Relaxed structures: PtPbSeTe

In PtPbSeTe, every Pb atom was replaced by Zn, Cd or Hg. Each began in the structure of PtPbSeTe, and the atoms and the lattice relaxed within its symmetry.

PtPbSeTe (P4/mmm), unstable to distortion according to a learned potential, relaxed in optB88-vdW (CP2K):
{"group": "P4/mmm", "cell": {"a": 4.151, "c": 6.06}, "sites": [["Pb", "1a", 0, 0, 0], ["Pt", "1d", 0.5, 0.5, 0.5], ["Se", "1c", 0.5, 0.5, 0], ["Te", "1b", 0, 0, 0.5]]}

PtZnSeTe (P4/mmm), unstable to distortion according to a learned potential, relaxed in PBEsol (Quantum ESPRESSO):
{"group": "P4/mmm", "cell": {"a": 3.843, "c": 5.391}, "sites": [["Pt", "1d", 0.5, 0.5, 0.5], ["Se", "1c", 0.5, 0.5, 0], ["Te", "1b", 0, 0, 0.5], ["Zn", "1a", 0, 0, 0]]}

PtZnSeTe (P4/mmm), unstable to distortion according to a learned potential, relaxed in optB88-vdW (CP2K):
{"group": "P4/mmm", "cell": {"a": 3.931, "c": 5.527}, "sites": [["Pt", "1d", 0.5, 0.5, 0.5], ["Se", "1c", 0.5, 0.5, 0], ["Te", "1b", 0, 0, 0.5], ["Zn", "1a", 0, 0, 0]]}

PtCdSeTe (P4/mmm), unstable to distortion according to a learned potential, relaxed in PBEsol (Quantum ESPRESSO):
{"group": "P4/mmm", "cell": {"a": 3.92, "c": 5.639}, "sites": [["Cd", "1a", 0, 0, 0], ["Pt", "1d", 0.5, 0.5, 0.5], ["Se", "1c", 0.5, 0.5, 0], ["Te", "1b", 0, 0, 0.5]]}

PtCdSeTe (P4/mmm), unstable to distortion according to a learned potential, relaxed in optB88-vdW (CP2K):
{"group": "P4/mmm", "cell": {"a": 4.01, "c": 5.782}, "sites": [["Cd", "1a", 0, 0, 0], ["Pt", "1d", 0.5, 0.5, 0.5], ["Se", "1c", 0.5, 0.5, 0], ["Te", "1b", 0, 0, 0.5]]}

PtHgSeTe (P4/mmm), unstable to distortion according to a learned potential, relaxed in PBEsol (Quantum ESPRESSO):
{"group": "P4/mmm", "cell": {"a": 3.936, "c": 5.635}, "sites": [["Hg", "1a", 0, 0, 0], ["Pt", "1d", 0.5, 0.5, 0.5], ["Se", "1c", 0.5, 0.5, 0], ["Te", "1b", 0, 0, 0.5]]}

PtHgSeTe (P4/mmm), unstable to distortion according to a learned potential, relaxed in optB88-vdW (CP2K):
{"group": "P4/mmm", "cell": {"a": 4.034, "c": 5.797}, "sites": [["Hg", "1a", 0, 0, 0], ["Pt", "1d", 0.5, 0.5, 0.5], ["Se", "1c", 0.5, 0.5, 0], ["Te", "1b", 0, 0, 0.5]]}

PtHgSeTe (P4/mmm), held on the lattice of PtPbSeTe, relaxed in r2SCAN (our DFT code):
{"group": "P4/mmm", "cell": {"a": 4.079, "c": 5.952}, "sites": [["Hg", "1a", 0, 0, 0], ["Pt", "1d", 0.5, 0.5, 0.5], ["Se", "1c", 0.5, 0.5, 0], ["Te", "1b", 0, 0, 0.5]]}

PtHgSeTe (P4/mmm), held on the lattice of PtPbSeTe, relaxed in PBEsol (Quantum ESPRESSO):
{"group": "P4/mmm", "cell": {"a": 4.041, "c": 5.86}, "sites": [["Hg", "1a", 0, 0, 0], ["Pt", "1d", 0.5, 0.5, 0.5], ["Se", "1c", 0.5, 0.5, 0], ["Te", "1b", 0, 0, 0.5]]}

PtHgSeTe (P4/mmm), held on the lattice of PtPbSeTe, relaxed in optB88-vdW (CP2K):
{"group": "P4/mmm", "cell": {"a": 4.151, "c": 6.06}, "sites": [["Hg", "1a", 0, 0, 0], ["Pt", "1d", 0.5, 0.5, 0.5], ["Se", "1c", 0.5, 0.5, 0], ["Te", "1b", 0, 0, 0.5]]}
